Relaxed structures: H4MnPO5F

One point defect at a time was put into H4MnPO5F: H vacancy (site 2 of 4); H vacancy (site 4 of 4); O vacancy (site 2 of 5). The perfect cell has 24 atoms. Its lattice was held, and the atoms relaxed.

A neutral H vacancy (site 2 of 4) in H4MnPO5F (P-1), 24-atom cell, spin-polarized, relaxed in r2SCAN+rVV10:
23
Lattice="5.4343 0.0473 -0.0943 1.7843 5.3585 0.0341 2.0413 0.6127 7.578" pbc="T T T"
O 5.825 3.784 0.49
O 4.602 0.887 0.937
Mn 1.101 1.74 1.338
P 5.538 5.055 1.333
O 4.062 5.342 1.435
H 3.661 2.298 1.62
H 3.165 3.782 1.563
O 2.901 2.876 1.835
F 5.993 4.562 2.749
O 6.06 1.591 3.303
H 6.249 0.704 3.687
H 2.765 3.614 3.9
H 6.102 2.233 4.028
O 3.059 4.369 4.435
F 3.289 1.345 4.499
O 6.321 3.24 5.797
O 5.136 0.667 5.986
P 3.668 1.036 5.981
H 5.557 3.823 6.006
Mn 8.148 4.383 6.11
H 6.194 2.436 6.334
O 4.552 5.26 6.463
O 3.421 2.368 6.701

A neutral H vacancy (site 2 of 4) in H4MnPO5F (P-1), 24-atom cell, spin-polarized, relaxed in rVV10:
23
Lattice="5.5035 0.0378 -0.0809 1.7973 5.4123 0.0305 2.0871 0.6026 7.6964" pbc="T T T"
O 5.904 3.813 0.507
O 4.648 0.897 1.009
Mn 1.113 1.749 1.368
P 5.588 5.093 1.367
O 4.087 5.375 1.446
H 3.191 3.804 1.602
H 3.692 2.306 1.702
O 2.928 2.9 1.919
F 6.019 4.573 2.815
O 6.163 1.585 3.36
H 6.36 0.689 3.753
H 2.854 3.662 3.931
H 6.241 2.249 4.078
O 3.082 4.43 4.499
F 3.368 1.36 4.583
O 6.405 3.248 5.844
O 5.234 0.686 6.116
P 3.738 1.031 6.096
H 5.636 3.844 6.058
Mn 8.255 4.411 6.208
H 6.25 2.421 6.361
O 4.642 5.27 6.554
O 3.456 2.37 6.834

A neutral H vacancy (site 4 of 4) in H4MnPO5F (P-1), 24-atom cell, spin-polarized, relaxed in r2SCAN+rVV10:
23
Lattice="5.4343 0.0473 -0.0943 1.7843 5.3585 0.0341 2.0413 0.6127 7.578" pbc="T T T"
O 5.818 3.73 0.743
O 4.901 0.76 1.06
H 2.862 3.408 1.271
Mn 1.169 1.748 1.434
P 5.675 5.06 1.497
O 4.216 5.462 1.569
O 2.625 2.734 1.929
F 6.06 4.714 2.99
O 5.998 1.796 3.315
H 3.009 3.537 3.44
H 5.106 1.473 3.501
H 3.621 4.927 3.724
H 6.197 2.474 3.997
O 3.361 4.107 4.168
F 3.305 1.377 4.665
O 6.364 3.171 5.662
H 5.634 3.778 5.93
O 5.237 0.694 6.018
P 3.761 0.985 6.137
H 6.156 2.31 6.082
Mn 8.211 4.305 6.153
O 4.7 5.145 6.523
O 3.479 2.273 6.915

A neutral H vacancy (site 4 of 4) in H4MnPO5F (P-1), 24-atom cell, spin-polarized, relaxed in rVV10:
23
Lattice="5.5035 0.0378 -0.0809 1.7973 5.4123 0.0305 2.0871 0.6026 7.6964" pbc="T T T"
O 5.905 3.761 0.74
O 4.953 0.777 1.094
H 2.932 3.43 1.338
Mn 1.191 1.759 1.469
P 5.735 5.104 1.512
O 4.25 5.49 1.569
O 2.659 2.754 1.995
F 6.111 4.738 3.035
O 6.085 1.77 3.393
H 3.022 3.571 3.508
H 5.163 1.49 3.562
H 3.608 4.994 3.801
H 6.29 2.466 4.075
O 3.372 4.154 4.244
F 3.413 1.383 4.721
O 6.468 3.179 5.744
H 5.727 3.795 6.003
O 5.339 0.687 6.149
P 3.839 0.976 6.236
H 6.256 2.312 6.179
Mn 8.33 4.327 6.261
O 4.776 5.168 6.589
O 3.528 2.277 7.017

A neutral O vacancy (site 2 of 5) in H4MnPO5F (P-1), 24-atom cell, spin-polarized, relaxed in r2SCAN+rVV10:
23
Lattice="5.4343 0.0473 -0.0943 1.7843 5.3585 0.0341 2.0413 0.6127 7.578" pbc="T T T"
O 5.769 3.692 0.69
O 4.629 0.785 0.961
H 3.05 3.602 1.178
Mn 1.09 1.615 1.271
H 3.672 2.187 1.405
P 5.6 4.974 1.502
O 2.902 2.755 1.634
O 4.155 5.324 1.79
F 6.222 4.634 2.914
O 5.85 1.9 3.261
H 3.143 3.382 3.647
H 3.741 4.795 3.603
H 5.393 1.228 3.789
H 6.129 2.567 3.915
O 3.415 4.116 4.219
F 3.009 1.43 4.844
O 6.417 3.265 5.718
O 5.112 0.796 5.94
H 6.165 2.374 6.038
H 5.674 3.867 5.997
Mn 8.167 4.525 6.122
P 3.63 1.081 6.329
O 4.7 5.077 6.627

A neutral O vacancy (site 2 of 5) in H4MnPO5F (P-1), 24-atom cell, spin-polarized, relaxed in rVV10:
23
Lattice="5.5035 0.0378 -0.0809 1.7973 5.4123 0.0305 2.0871 0.6026 7.6964" pbc="T T T"
O 5.876 3.713 0.699
O 4.695 0.797 1.016
Mn 1.11 1.634 1.315
H 3.128 3.642 1.306
H 3.724 2.185 1.462
P 5.666 5.007 1.518
O 2.949 2.761 1.708
O 4.186 5.339 1.765
F 6.258 4.663 2.977
O 5.968 1.877 3.339
H 3.753 4.86 3.639
H 3.178 3.411 3.691
H 5.414 1.232 3.824
H 6.246 2.532 4.024
O 3.419 4.174 4.259
F 3.124 1.469 4.89
O 6.506 3.271 5.788
H 5.749 3.884 6.048
O 5.207 0.802 6.103
H 6.249 2.38 6.144
Mn 8.268 4.57 6.199
P 3.685 1.076 6.442
O 4.753 5.098 6.667
